Relaxed structures: ZrWN2

In ZrWN2, one Zr atom in 9 (3-fold site) was replaced by Ti or Hf. All runs used one cell of 36 atoms, in which the atoms and the lattice relaxed.

Ti substituting for Zr (3-fold site) in ZrWN2 (P3), 1 in 9, relaxed in PBEsol (VASP):
{"group": "R3", "cell": {"a": 9.006, "c": 17.459}, "sites": [["N", "9b", 0.1945, 0.7979, 0.0867], ["N", "9b", 0.1948, 0.798, 0.58], ["N", "9b", 0.1948, 0.7986, 0.4207], ["N", "9b", 0.1951, 0.7984, 0.7535], ["N", "9b", 0.1951, 0.7977, 0.2462], ["N", "9b", 0.2009, 0.7923, 0.913], ["Ti", "3a", 0, 0, 0.2492], ["W", "9b", 0.0004, 0.3323, 0.1668], ["W", "9b", 0.0005, 0.6679, 0.3332], ["W", "9b", 0.0013, 0.6668, 0.8335], ["Zr", "3a", 0, 0, 0.0858], ["Zr", "3a", 0, 0, 0.4157], ["Zr", "3a", 0, 0, 0.5822], ["Zr", "3a", 0, 0, 0.7508], ["Zr", "3a", 0, 0, 0.9165], ["Zr", "9b", 0.0001, 0.332, 0.3331]]}

Hf substituting for Zr (3-fold site) in ZrWN2 (P3), 1 in 9, relaxed in PBEsol (VASP):
{"group": "R3", "cell": {"a": 9.024, "c": 17.516}, "sites": [["Hf", "3a", 0, 0, 0.2494], ["N", "9b", 0.1946, 0.7981, 0.5797], ["N", "9b", 0.1947, 0.7981, 0.2462], ["N", "9b", 0.1947, 0.7984, 0.0869], ["N", "9b", 0.1948, 0.7985, 0.4205], ["N", "9b", 0.1949, 0.7985, 0.7537], ["N", "9b", 0.196, 0.797, 0.913], ["W", "9b", 0, 0.6669, 0.1665], ["W", "9b", 0.0001, 0.6664, 0.0001], ["W", "9b", 0.0001, 0.3335, 0.8333], ["Zr", "3a", 0, 0, 0.0842], ["Zr", "3a", 0, 0, 0.4172], ["Zr", "3a", 0, 0, 0.5826], ["Zr", "3a", 0, 0, 0.7508], ["Zr", "3a", 0, 0, 0.916], ["Zr", "9b", 0.0001, 0.3332, 0.3333]]}
